Relaxed structures: Co5Cu2Al7

The amount of Zn in Co5Cu2Al7 was varied, by putting it in place of one Al atom (site 1 of 4) in cells of 28 and 14 atoms. In each cell the atoms and the lattice relaxed.

Co5Cu2Al7 (P4/mmm), relaxed in r2SCAN (our DFT code):
{"group": "P4/mmm", "cell": {"a": 2.822, "c": 20.584}, "sites": [["Al", "1a", 0, 0, 0], ["Al", "2g", 0, 0, 0.138], ["Al", "2g", 0, 0, 0.2932], ["Al", "2g", 0, 0, 0.4309], ["Co", "1d", 0.5, 0.5, 0.5], ["Co", "2h", 0.5, 0.5, 0.0697], ["Co", "2h", 0.5, 0.5, 0.3616], ["Cu", "2h", 0.5, 0.5, 0.2156]]}

Co5Cu2Al7 (P4/mmm), relaxed in LDA (SIESTA):
{"group": "P4/mmm", "cell": {"a": 2.797, "c": 20.337}, "sites": [["Al", "1a", 0, 0, 0], ["Al", "2g", 0, 0, 0.1379], ["Al", "2g", 0, 0, 0.2933], ["Al", "2g", 0, 0, 0.4309], ["Co", "1d", 0.5, 0.5, 0.5], ["Co", "2h", 0.5, 0.5, 0.0698], ["Co", "2h", 0.5, 0.5, 0.3614], ["Cu", "2h", 0.5, 0.5, 0.2156]]}

Zn substituting for Al (site 1 of 4) in Co5Cu2Al7 (P4/mmm), 7.14% Zn, relaxed in r2SCAN (our DFT code):
28
Lattice="-2.8183 2.8183 0 -2.8183 -2.8183 0 2.8183 0 20.6288" pbc="T T T"
Al 0 0 0.007
Co -1.409 -1.409 1.45
Co -1.409 1.409 1.45
Al -2.818 0 2.845
Al 0 0 2.849
Cu -1.409 -1.409 4.444
Cu -1.409 1.409 4.444
Al -2.818 0 6.045
Al 0 0 6.044
Co -1.409 -1.409 7.456
Co -1.409 1.409 7.456
Al -2.818 0 8.885
Al 0 0 8.885
Co -1.409 -1.409 10.306
Co -1.409 1.409 10.306
Al -2.818 0 11.732
Al 0 0 11.731
Co -1.409 -1.409 13.158
Co -1.409 1.409 13.158
Al -2.818 0 14.58
Al 0 0 14.577
Cu -1.409 -1.409 16.183
Cu -1.409 1.409 16.183
Zn 0 0 17.739
Al -2.818 0 17.813
Co -1.409 -1.409 19.229
Co -1.409 1.409 19.229
Al 0 0 20.618

Zn substituting for Al (site 1 of 4) in Co5Cu2Al7 (P4/mmm), 7.14% Zn, relaxed in PBEsol (our DFT code):
28
Lattice="-2.8162 2.8162 0 -2.8162 -2.8162 0 2.8162 0 20.6258" pbc="T T T"
Al 0 0 0.006
Co -1.408 -1.408 1.448
Co -1.408 1.408 1.448
Al -2.816 0 2.841
Al 0 0 2.845
Cu -1.408 -1.408 4.443
Cu -1.408 1.408 4.443
Al -2.816 0 6.046
Al 0 0 6.046
Co -1.408 -1.408 7.453
Co -1.408 1.408 7.453
Al -2.816 0 8.885
Al 0 0 8.885
Co -1.408 -1.408 10.308
Co -1.408 1.408 10.308
Al -2.816 0 11.734
Al 0 0 11.734
Co -1.408 -1.408 13.164
Co -1.408 1.408 13.164
Al -2.816 0 14.577
Al 0 0 14.576
Cu -1.408 -1.408 16.182
Cu -1.408 1.408 16.182
Zn 0 0 17.735
Al -2.816 0 17.809
Co -1.408 -1.408 19.22
Co -1.408 1.408 19.22
Al 0 0 20.612

Zn substituting for Al (site 1 of 4) in Co5Cu2Al7 (P4/mmm), 14.3% Zn, relaxed in r2SCAN (our DFT code):
14
Lattice="2.8127 0 0 0 2.8127 0 0 0 20.702" pbc="T T T"
Co 1.406 1.406 1.462
Al 0 0 2.853
Cu 1.406 1.406 4.456
Al 0 0 6.066
Co 1.406 1.406 7.48
Al 0 0 8.912
Co 1.406 1.406 10.336
Al 0 0 11.767
Co 1.406 1.406 13.199
Al 0 0 14.632
Cu 1.406 1.406 16.256
Zn 0 0 17.83
Co 1.406 1.406 19.322
Al 0 0 20.694

Zn substituting for Al (site 1 of 4) in Co5Cu2Al7 (P4/mmm), 14.3% Zn, relaxed in PBEsol (our DFT code):
14
Lattice="2.8108 0 0 0 2.8108 0 0 0 20.6789" pbc="T T T"
Co 1.405 1.405 1.456
Al 0 0 2.843
Cu 1.405 1.405 4.45
Al 0 0 6.062
Co 1.405 1.405 7.47
Al 0 0 8.907
Co 1.405 1.405 10.33
Al 0 0 11.761
Co 1.405 1.405 13.196
Al 0 0 14.62
Cu 1.405 1.405 16.239
Zn 0 0 17.805
Co 1.405 1.405 19.287
Al 0 0 20.666

Zn substituting for Al (site 1 of 4) in Co5Cu2Al7 (P4/mmm), 14.3% Zn, relaxed in HSE06 (our DFT code):
14
Lattice="2.8002 0 0 0 2.8002 0 0 0 20.9139" pbc="T T T"
Co 1.4 1.4 1.485
Al 0 0 2.858
Cu 1.4 1.4 4.507
Al 0 0 6.17
Co 1.4 1.4 7.587
Al 0 0 9.015
Co 1.4 1.4 10.425
Al 0 0 11.85
Co 1.4 1.4 13.273
Al 0 0 14.715
Cu 1.4 1.4 16.409
Zn 0 0 18.066
Co 1.4 1.4 19.582
Al 0 0 20.911

Zn substituting for Al (site 1 of 4) in Co5Cu2Al7 (P4/mmm), 14.3% Zn, relaxed in LDA (SIESTA):
14
Lattice="2.7885 0 0 0 2.7885 0 0 0 20.3848" pbc="T T T"
Co 1.394 1.394 1.425
Al 0 0 2.798
Cu 1.394 1.394 4.385
Al 0 0 5.976
Co 1.394 1.394 7.369
Al 0 0 8.788
Co 1.394 1.394 10.196
Al 0 0 11.608
Co 1.394 1.394 13.026
Al 0 0 14.426
Cu 1.394 1.394 16.006
Zn 0 0 17.526
Co 1.394 1.394 18.998
Al 0 0 20.359
